Computed properties of AuInS2 (Pna21)

AuInS2 was built from AgInS2 (Pna21) by replacing Ag by Au.

r2SCAN: meta-GGA DFT (VASP), gave the structure
HSE06: hybrid DFT (VASP), at the r2SCAN geometry
PBEsol: plane-wave DFT (VASP), relaxed for itself

Computing times, on virtual CPUs of a shared AMD EPYC server
Method | k-points | One run
r2SCAN (VASP) | 4×3×4 | not given
PBEsol (VASP) | 4×3×4 | not given
MS2 (GPAW) | 4×3×4 | 52 min on 8 CPUs
mTASK (VASP) | 4×3×4 | not given
RS-DDH (VASP) | 2×2×2 | not given
HSE06 (VASP) | 2×2×2 | not given
One run is the wall time to compute the 16-atom cell from scratch, at fixed geometry with those k-points, plus any analysis of its bands, orbitals and charges, which differs between methods. One run of RS-DDH (VASP) leaves out the run for its permittivity.

An atom moved by 0.9 Å as the cell relaxed, so its bonds may not be those that it was built with. The formation energy's elemental references include the S8 molecule. Optical values are for the mean permittivity over polarisations, from direct transitions, broadened by 0.1 eV or more, and lack excitons, local fields and phonons. They have a k-mesh of their own (6×4×6), which can leave them a few per cent off. For HSE06 they come from the transitions of r2SCAN, all moved by the difference between the direct gaps, which can jump by a few tenths of an eV where that gap changes its k-point or its bands. The onset of absorption is not the band gap. In tests on known crystals, it was typically 23% too low in PBEsol and 8% too low in r2SCAN, but 9% too high with the hybrid HSE06. In tests on transparent crystals, the index at 589 nm was typically 11% too high in PBEsol and 6% too high in r2SCAN, and 3 or 4% off with the hybrid HSE06.

Property | r2SCAN | HSE06 | PBEsol
Band gap (eV) | 2.12 | 2.68 | 1.58
Formation energy (eV/atom) | −0.463 | n/a | −0.325
Volume per atom (Å³) | 24.87 | n/a | 23.66
Onset of strong absorption (10 per μm), in eV | 2.64 | 3.15 | 2.13
Reflectance at 589 nm (%) | 25.5 | 21.9 | 35.4
Refractive index at 589 nm | 3.04 | 2.76 | 3.89

In r2SCAN the gap is indirect; the valence edge is mainly S p and Au d; the conduction edge is mainly In s, Au d and S p.

At 0 K, the machine-learned potential PET-OMat-S finds no imaginary vibration in a supercell of 32 atoms.

The crystal is orthorhombic (Pna21). Its primitive cell in extended XYZ format, in Å:
16
Lattice="7.2832 0 0 0 8.2388 0 0 0 6.6321" pbc="T T T"
S 0.323 5.246 2.283
S 6.96 2.993 5.599
S 3.319 1.126 5.599
S 3.965 7.113 2.283
S 0.488 0.964 2.532
S 6.795 7.275 5.848
S 3.154 5.083 5.848
S 4.13 3.156 2.532
Au 1.557 1.153 0.475
Au 5.726 7.086 3.791
Au 2.084 5.272 3.791
Au 5.199 2.967 0.475
In 0.692 5.129 6.403
In 6.592 3.11 3.087
In 2.95 1.009 3.087
In 4.333 7.23 6.403